Relaxed structures: Ba2RuNbO6

The Nb and Ru atoms of Ba2RuNbO6 were arranged in different patterns on the sites that they share. All patterns used one cell of 20 atoms with 4 of these sites, and the atoms and the lattice relaxed.

Ba2RuNbO6 (I4/mmm), spin-polarized, relaxed in r2SCAN (VASP):
{"group": "I4/mmm", "cell": {"a": 5.728, "c": 8.113}, "sites": [["Ba", "4d", 0, 0.5, 0.25], ["Nb", "2b", 0, 0, 0.5], ["O", "4e", 0, 0, 0.2536], ["O", "8h", 0.2468, 0.2468, 0.5], ["Ru", "2a", 0, 0, 0]]}

Ba2RuNbO6 (I4/mmm), spin-polarized, relaxed in PBEsol (Quantum ESPRESSO):
{"group": "I4/mmm", "cell": {"a": 5.692, "c": 8.057}, "sites": [["Ba", "4d", 0, 0.5, 0.25], ["Nb", "2b", 0, 0, 0.5], ["O", "4e", 0, 0, 0.2521], ["O", "8h", 0.248, 0.248, 0.5], ["Ru", "2a", 0, 0, 0]]}

Ba2RuNbO6 (P4/mmm), P4/mmm order with 67% unlike pairs, spin-polarized, relaxed in r2SCAN (VASP):
{"group": "P4/mmm", "cell": {"a": 5.742, "c": 4.059}, "sites": [["Ba", "2e", 0, 0.5, 0.5], ["Nb", "1a", 0, 0, 0], ["O", "1b", 0, 0, 0.5], ["O", "1d", 0.5, 0.5, 0.5], ["O", "4j", 0.2435, 0.2435, 0], ["Ru", "1c", 0.5, 0.5, 0]]}

Ba2RuNbO6 (P4/mmm), P4/mmm order with 67% unlike pairs, spin-polarized, relaxed in PBEsol (Quantum ESPRESSO) (doubtful):
{"group": "P4/mmm", "cell": {"a": 5.7, "c": 4.03}, "sites": [["Ba", "2e", 0, 0.5, 0.5], ["Nb", "1a", 0, 0, 0], ["O", "1b", 0, 0, 0.5], ["O", "1d", 0.5, 0.5, 0.5], ["O", "4j", 0.2453, 0.2453, 0], ["Ru", "1c", 0.5, 0.5, 0]]}

Ba2RuNbO6 (P4/mmm), P4/mmm order with 33% unlike pairs, spin-polarized, relaxed in r2SCAN (VASP):
{"group": "P4/mmm", "cell": {"a": 4.074, "c": 8.073}, "sites": [["Ba", "2g", 0, 0, 0.2331], ["Nb", "1d", 0.5, 0.5, 0.5], ["O", "2e", 0, 0.5, 0.5], ["O", "2f", 0, 0.5, 0], ["O", "2h", 0.5, 0.5, 0.2574], ["Ru", "1c", 0.5, 0.5, 0]]}

Ba2RuNbO6 (P4/mmm), P4/mmm order with 33% unlike pairs, spin-polarized, relaxed in PBEsol (Quantum ESPRESSO):
{"group": "P4/mmm", "cell": {"a": 4.051, "c": 8.005}, "sites": [["Ba", "2g", 0, 0, 0.2338], ["Nb", "1d", 0.5, 0.5, 0.5], ["O", "2e", 0, 0.5, 0.5], ["O", "2f", 0, 0.5, 0], ["O", "2h", 0.5, 0.5, 0.2551], ["Ru", "1c", 0.5, 0.5, 0]]}
